Relaxed structures: Hf2TiCN2

Films of Hf2TiCN2 were cut with (001) or (110) faces. Each has the bulk's composition, and bare surfaces. Indices refer to the conventional cell of the ordered crystal (I4/mmm). The in-plane lattice was held at the bulk's, and all atoms relaxed.

The (110) surface of Hf2TiCN2 (I4/mmm), 8.9 Å film, relaxed in PBE:
24
Lattice="4.4656 0 0 -2.2328 6.8562 0 0 0 19.6981" pbc="T T F"
C 0 0 6.461
N 2.233 2.281 6.493
N 0 4.575 6.493
Hf 0 2.214 6.576
Hf 2.233 4.643 6.576
Ti 2.233 0 6.685
C 2.233 0 8.715
N 0 2.297 8.669
N 2.233 4.559 8.669
Ti 0 0 8.79
Hf 2.233 2.197 8.769
Hf 0 4.66 8.769
Ti 2.233 0 10.908
Hf 0 2.197 10.929
Hf 2.233 4.66 10.929
C 0 0 10.983
N 2.233 2.297 11.029
N 0 4.559 11.029
Ti 0 0 13.013
Hf 2.233 2.214 13.122
Hf 0 4.643 13.122
C 2.233 0 13.237
N 0 2.281 13.205
N 2.233 4.575 13.205
